Computed properties of Ag8AlGa5 (Pm)

Ag8AlGa5 was built from Ag4Al3 (R3m) by replacing 83.3% of the Al by Ga in an ordered pattern.

How was it computed?
r2SCAN: meta-GGA DFT (our DFT code), gave the structure
HSE06: hybrid DFT (our DFT code), relaxed for itself
PBEsol: plane-wave DFT (our DFT code), relaxed for itself

Computing times, on virtual CPUs of a shared Intel Xeon server
Method | k-points | One run
r2SCAN (our DFT code) | 16×9×3 | 4.8 min on 6 CPUs
r2SCAN (VASP) | 16×9×3 | not given
PBEsol (our DFT code) | 16×9×3 | 5.4 min on 2 CPUs
HSE06 (our DFT code) | 15×9×3 | 2.9 min on 16 CPUs
One run is the wall time to compute the 14-atom cell from scratch, at fixed geometry with those k-points, plus any analysis of its bands, orbitals and charges, which differs between methods.

HSE06 tends to make a metal's bands too wide and its moments too large, so a GGA is often nearer to measurement. The density of states is a broadened average over interpolated bands, and can be 20% or more from the value at the Fermi level itself. The k-mesh alone changes the proportions of a cell here by 1.2%, so axial ratios and single lattice constants are uncertain by about that much. The k-mesh alone can make changes of about 3% in the density of states, so its trend here is hardly resolved.

Where are the atoms?
The crystal is monoclinic (Pm). Its primitive cell in POSCAR format:
Ag8AlGa5
1.0
2.9706 0 0
0 -5.0869 0.0023
0 1.7026 -15.7365
Al Ga Ag
1 5 8
Direct
0.5 0.9223 0.2765
0 0.4222 0.2767
0 0.7148 0.1376
0.5 0.2087 0.1365
0 0.8553 0.5595
0.5 0.3534 0.5586
0 0.9973 0.9972
0.5 0.4983 0.9987
0 0.1336 0.4146
0.5 0.6382 0.417
0 0.2857 0.8496
0.5 0.7846 0.849
0.5 0.0718 0.7003
0 0.5709 0.6998

What does the calculation predict?
Method | Formation energy (eV/atom) | Volume per atom (Å³) | Density of states within 0.4 eV of E_F (states/eV per atom)
r2SCAN | 0.027 | 16.98 | 0.28
HSE06 | −0.007 | 17.40 | 0.26
PBEsol | −0.030 | 16.55 | 0.29

It has no band gap in r2SCAN. It has none in HSE06 either.

What is known of its stability?
At 0 K, the machine-learned potential PET-MAD-S 1.6 finds no imaginary vibration in a supercell of 56 atoms. In r2SCAN it is unstable against its elements.